Relaxed structures: NaMg2InSe4

In NaMg2InSe4, a fraction x of the Na atoms was replaced by Li. Every composition used one cell of 16 atoms with 2 of these sites, and the atoms and the lattice relaxed.

NaMg2InSe4 (Ama2), relaxed in r2SCAN (VASP):
{"group": "Ama2", "cell": {"a": 8.571, "b": 8.578, "c": 12.253}, "sites": [["In", "4a", 0, 0, 0.9945], ["Mg", "4a", 0, 0, 0.5064], ["Mg", "4b", 0.25, 0.2618, 0.2497], ["Na", "4b", 0.25, 0.2379, 0.7496], ["Se", "4b", 0.25, 0.0123, 0.1229], ["Se", "4b", 0.25, 0.4825, 0.1163], ["Se", "8c", 0.0149, 0.2465, 0.3804]]}

NaMg2InSe4 (Ama2), relaxed in mBEEF (VASP):
{"group": "Ama2", "cell": {"a": 8.567, "b": 8.604, "c": 12.241}, "sites": [["In", "4a", 0, 0, 0.992], ["Mg", "4a", 0, 0, 0.5087], ["Mg", "4b", 0.25, 0.2607, 0.2504], ["Na", "4b", 0.25, 0.2426, 0.7477], ["Se", "4b", 0.25, 0.0145, 0.1209], ["Se", "4b", 0.25, 0.4831, 0.1189], ["Se", "8c", 0.0146, 0.2448, 0.3807]]}

NaLiMg4In2Se8 (Pm), relaxed in PBEsol (VASP):
{"group": "Pm", "cell": {"a": 7.374, "b": 8.464, "c": 7.384, "beta": 110.15}, "sites": [["In", "2c", 0.9928, 0.2455, 0.5055], ["Li", "1a", 0.9909, 0, 0.9888], ["Mg", "1a", 0.5114, 0, 0.514], ["Mg", "1b", 0.9892, 0.5, 0.989], ["Mg", "2c", 0.5056, 0.2446, 0.9906], ["Na", "1b", 0.5119, 0.5, 0.5124], ["Se", "1a", 0.1307, 0, 0.3702], ["Se", "1a", 0.6311, 0, 0.8746], ["Se", "1b", 0.1103, 0.5, 0.3702], ["Se", "1b", 0.6297, 0.5, 0.9015], ["Se", "2c", 0.1268, 0.2482, 0.88], ["Se", "2c", 0.6223, 0.2355, 0.3636]]}

LiMg2InSe4 (Ama2), relaxed in PBEsol (VASP):
{"group": "Ama2", "cell": {"a": 8.363, "b": 8.349, "c": 11.895}, "sites": [["In", "4a", 0, 0, 0.9929], ["Li", "4b", 0.25, 0.2402, 0.7503], ["Mg", "4a", 0, 0, 0.508], ["Mg", "4b", 0.25, 0.2613, 0.2495], ["Se", "4b", 0.25, 0.0047, 0.6267], ["Se", "4b", 0.25, 0.4969, 0.6287], ["Se", "8c", 0.0031, 0.2565, 0.872]]}

LiMg2InSe4 (Ama2), relaxed in mBEEF (VASP):
{"group": "Ama2", "cell": {"a": 8.388, "b": 8.382, "c": 11.916}, "sites": [["In", "4a", 0, 0, 0.9942], ["Li", "4b", 0.25, 0.2414, 0.747], ["Mg", "4a", 0, 0, 0.5074], ["Mg", "4b", 0.25, 0.2628, 0.2507], ["Se", "4b", 0.25, 0.0026, 0.6258], ["Se", "4b", 0.25, 0.5, 0.6294], ["Se", "8c", 0.0022, 0.2553, 0.8728]]}
